Relaxed structures: YbPb3

The outermost plane of Pb on both faces of a (111) film of YbPb3 was replaced by Pd, In or Sn. The film has 12 atoms in its cell. They relaxed, at the in-plane lattice that an earlier step gave it.

A (111) film of YbPb3, about 8 Å thick, relaxed in PBEsol:
12
Lattice="6.8071 0 0 -3.4036 5.8952 0 0 0 18.558" pbc="T T F"
Pb 0 1.937 6.457
Pb -1.726 4.927 6.457
Pb 1.726 4.927 6.457
Yb 3.404 1.965 6.652
Pb 1.702 0.983 9.279
Pb 5.105 0.983 9.279
Yb 0 3.93 9.279
Pb 3.404 3.93 9.279
Yb 0 0 11.906
Pb 3.404 0.028 12.101
Pb 1.726 2.933 12.101
Pb 5.081 2.933 12.101

A (111) film of YbPb3, about 8 Å thick, relaxed in r2SCAN:
12
Lattice="6.8071 0 0 -3.4036 5.8952 0 0 0 18.558" pbc="T T F"
Pb 0 1.939 6.393
Pb -1.725 4.926 6.393
Pb 1.725 4.926 6.393
Yb 3.404 1.965 6.637
Pb 1.702 0.983 9.279
Pb 5.105 0.983 9.279
Yb 0 3.93 9.279
Pb 3.404 3.93 9.279
Yb 0 0 11.921
Pb 3.404 0.026 12.165
Pb 1.725 2.934 12.165
Pb 5.082 2.934 12.165

A (111) film of YbPb3, about 8 Å thick, with Pd for the outermost Pb, relaxed in PBEsol:
12
Lattice="6.8071 0 0 -3.4036 5.8952 0 0 0 18.6451" pbc="T T F"
Yb 3.404 1.965 6.752
Pd 0 2.211 7.269
Pd -1.489 4.79 7.269
Pd 1.489 4.79 7.269
Pb 1.702 0.983 9.323
Pb 5.105 0.983 9.323
Yb 0 3.93 9.323
Pb 3.404 3.93 9.323
Pd -1.489 3.071 11.376
Pd 1.489 3.071 11.376
Pd 0 5.649 11.376
Yb 0 0 11.893

A (111) film of YbPb3, about 8 Å thick, with Pd for the outermost Pb, relaxed in r2SCAN:
12
Lattice="6.8071 0 0 -3.4036 5.8952 0 0 0 18.6451" pbc="T T F"
Yb 3.404 1.965 6.732
Pd 0 2.211 7.238
Pd -1.488 4.789 7.238
Pd 1.488 4.789 7.238
Pb 1.702 0.983 9.323
Pb 5.105 0.983 9.323
Yb 0 3.93 9.323
Pb 3.404 3.93 9.323
Pd -1.488 3.071 11.407
Pd 1.488 3.071 11.407
Pd 0 5.649 11.407
Yb 0 0 11.914

A (111) film of YbPb3, about 8 Å thick, with In for the outermost Pb, relaxed in PBEsol:
12
Lattice="6.8071 0 0 -3.4036 5.8952 0 0 0 18.6451" pbc="T T F"
In 0 1.913 6.574
In -1.747 4.939 6.574
In 1.747 4.939 6.574
Yb 3.404 1.965 6.671
Pb 1.702 0.983 9.323
Pb 5.105 0.983 9.323
Yb 0 3.93 9.323
Pb 3.404 3.93 9.323
Yb 0 0 11.974
In 3.404 0.052 12.071
In 1.747 2.922 12.071
In 5.06 2.922 12.071

A (111) film of YbPb3, about 8 Å thick, with In for the outermost Pb, relaxed in r2SCAN:
12
Lattice="6.8071 0 0 -3.4036 5.8952 0 0 0 18.6451" pbc="T T F"
In 0 1.909 6.513
In -1.75 4.94 6.513
In 1.75 4.94 6.513
Yb 3.404 1.965 6.669
Pb 1.702 0.983 9.323
Pb 5.105 0.983 9.323
Yb 0 3.93 9.323
Pb 3.404 3.93 9.323
Yb 0 0 11.976
In 3.404 0.056 12.132
In 1.75 2.92 12.132
In 5.057 2.92 12.132

A (111) film of YbPb3, about 8 Å thick, with Sn for the outermost Pb, relaxed in PBEsol:
12
Lattice="6.8071 0 0 -3.4036 5.8952 0 0 0 18.6451" pbc="T T F"
Sn 0 1.913 6.626
Sn -1.747 4.939 6.626
Sn 1.747 4.939 6.626
Yb 3.404 1.965 6.673
Pb 1.702 0.983 9.323
Pb 5.105 0.983 9.323
Yb 0 3.93 9.323
Pb 3.404 3.93 9.323
Yb 0 0 11.973
Sn 3.404 0.052 12.019
Sn 1.747 2.921 12.019
Sn 5.06 2.921 12.019

A (111) film of YbPb3, about 8 Å thick, with Sn for the outermost Pb, relaxed in r2SCAN:
12
Lattice="6.8071 0 0 -3.4036 5.8952 0 0 0 18.6451" pbc="T T F"
Sn 0 1.844 6.548
Sn -1.807 4.973 6.548
Sn 1.807 4.973 6.548
Yb 3.404 1.965 6.653
Pb 1.702 0.983 9.323
Pb 5.105 0.983 9.323
Yb 0 3.93 9.323
Pb 3.404 3.93 9.323
Yb 0 0 11.992
Sn 3.404 0.121 12.097
Sn 1.807 2.887 12.097
Sn 5.001 2.887 12.097
